Relaxed structures: PtNi3

In PtNi3, a fraction x of the Ni atoms was replaced by Cu. Every composition used one cell of 8 atoms with 6 of these sites, and the atoms and the lattice relaxed.

PtNi3 (Pm-3m), spin-polarized, relaxed in rev-vdW-DF2 (VASP):
{"group": "Pm-3m", "cell": {"a": 3.63}, "sites": [["Ni", "3c", 0, 0.5, 0.5], ["Pt", "1a", 0, 0, 0]]}

PtNi3 (Pm-3m), spin-polarized, relaxed in BEEF-vdW (VASP):
{"group": "Pm-3m", "cell": {"a": 3.675}, "sites": [["Ni", "3c", 0, 0.5, 0.5], ["Pt", "1a", 0, 0, 0]]}

PtNi3 (Pm-3m), spin-polarized, relaxed in HSEsol (our DFT code):
{"group": "Pm-3m", "cell": {"a": 3.644}, "sites": [["Ni", "3c", 0, 0.5, 0.5], ["Pt", "1a", 0, 0, 0]]}

PtCuNi2 (P4/mmm), spin-polarized, relaxed in r2SCAN (our DFT code):
{"group": "P4/mmm", "cell": {"a": 3.63, "c": 3.664}, "sites": [["Cu", "1c", 0.5, 0.5, 0], ["Ni", "2e", 0, 0.5, 0.5], ["Pt", "1a", 0, 0, 0]]}

PtCuNi2 (P4/mmm), spin-polarized, relaxed in PBEsol (our DFT code):
{"group": "P4/mmm", "cell": {"a": 3.626, "c": 3.607}, "sites": [["Cu", "1c", 0.5, 0.5, 0], ["Ni", "2e", 0, 0.5, 0.5], ["Pt", "1a", 0, 0, 0]]}

PtCuNi2 (P4/mmm), spin-polarized, relaxed in r2SCAN+rVV10 (our DFT code):
{"group": "P4/mmm", "cell": {"a": 3.617, "c": 3.649}, "sites": [["Cu", "1c", 0.5, 0.5, 0], ["Ni", "2e", 0, 0.5, 0.5], ["Pt", "1a", 0, 0, 0]]}

PtCuNi2 (P4/mmm), spin-polarized, relaxed in HSE06 (our DFT code):
{"group": "P4/mmm", "cell": {"a": 3.69, "c": 3.774}, "sites": [["Cu", "1c", 0.5, 0.5, 0], ["Ni", "2e", 0, 0.5, 0.5], ["Pt", "1a", 0, 0, 0]]}

Pt2Cu3Ni3 (Fmmm), spin-polarized, relaxed in PBEsol (our DFT code):
{"group": "Fmmm", "cell": {"a": 7.214, "b": 7.239, "c": 7.329}, "sites": [["Cu", "4b", 0, 0, 0.5], ["Cu", "8e", 0.25, 0.25, 0], ["Ni", "4a", 0, 0, 0], ["Ni", "8c", 0, 0.25, 0.25], ["Pt", "8d", 0.25, 0, 0.25]]}

Pt2Cu3Ni3 (Fmmm), spin-polarized, relaxed in rev-vdW-DF2 (VASP):
{"group": "Fmmm", "cell": {"a": 7.272, "b": 7.305, "c": 7.408}, "sites": [["Cu", "4b", 0, 0, 0.5], ["Cu", "8e", 0.25, 0.25, 0], ["Ni", "4a", 0, 0, 0], ["Ni", "8c", 0, 0.25, 0.25], ["Pt", "8d", 0.25, 0, 0.25]]}

Pt2Cu3Ni3 (Fmmm), spin-polarized, relaxed in BEEF-vdW (VASP):
{"group": "Fmmm", "cell": {"a": 7.383, "b": 7.388, "c": 7.505}, "sites": [["Cu", "4b", 0, 0, 0.5], ["Cu", "8e", 0.25, 0.25, 0], ["Ni", "4a", 0, 0, 0], ["Ni", "8c", 0, 0.25, 0.25], ["Pt", "8d", 0.25, 0, 0.25]]}

Pt2Cu3Ni3 (Fmmm), spin-polarized, relaxed in r2SCAN+rVV10 (our DFT code):
{"group": "Fmmm", "cell": {"a": 7.263, "b": 7.277, "c": 7.286}, "sites": [["Cu", "4b", 0, 0, 0.5], ["Cu", "8e", 0.25, 0.25, 0], ["Ni", "4a", 0, 0, 0], ["Ni", "8d", 0.25, 0, 0.25], ["Pt", "8c", 0, 0.25, 0.25]]}

Pt2Cu3Ni3 (Fmmm), spin-polarized, relaxed in HSEsol (our DFT code) (doubtful):
{"group": "Fmmm", "cell": {"a": 7.107, "b": 7.452, "c": 7.483}, "sites": [["Cu", "4b", 0, 0, 0.5], ["Cu", "8e", 0.25, 0.25, 0], ["Ni", "4a", 0, 0, 0], ["Ni", "8d", 0.25, 0, 0.25], ["Pt", "8c", 0, 0.25, 0.25]]}

Pt2Cu3Ni3 (Fmmm), spin-polarized, relaxed in HSE06 (our DFT code) (doubtful):
{"group": "Fmmm", "cell": {"a": 7.179, "b": 7.549, "c": 7.584}, "sites": [["Cu", "4b", 0, 0, 0.5], ["Cu", "8e", 0.25, 0.25, 0], ["Ni", "4a", 0, 0, 0], ["Ni", "8d", 0.25, 0, 0.25], ["Pt", "8c", 0, 0.25, 0.25]]}

Pt2Cu5Ni (I4/mmm), relaxed in PBEsol (our DFT code):
{"group": "I4/mmm", "cell": {"a": 5.165, "c": 7.319}, "sites": [["Cu", "2a", 0, 0, 0], ["Cu", "8f", 0.25, 0.25, 0.25], ["Ni", "2b", 0, 0, 0.5], ["Pt", "4c", 0, 0.5, 0]]}

Pt2Cu5Ni (I4/mmm), relaxed in r2SCAN+rVV10 (our DFT code):
{"group": "I4/mmm", "cell": {"a": 5.163, "c": 7.333}, "sites": [["Cu", "2a", 0, 0, 0], ["Cu", "8f", 0.25, 0.25, 0.25], ["Ni", "2b", 0, 0, 0.5], ["Pt", "4c", 0, 0.5, 0]]}

PtCu3 (Pm-3m), relaxed in BEEF-vdW (VASP):
{"group": "Pm-3m", "cell": {"a": 3.757}, "sites": [["Cu", "3c", 0, 0.5, 0.5], ["Pt", "1a", 0, 0, 0]]}

PtCu3 (Pm-3m), relaxed in HSEsol (our DFT code):
{"group": "Pm-3m", "cell": {"a": 3.67}, "sites": [["Cu", "3c", 0, 0.5, 0.5], ["Pt", "1a", 0, 0, 0]]}
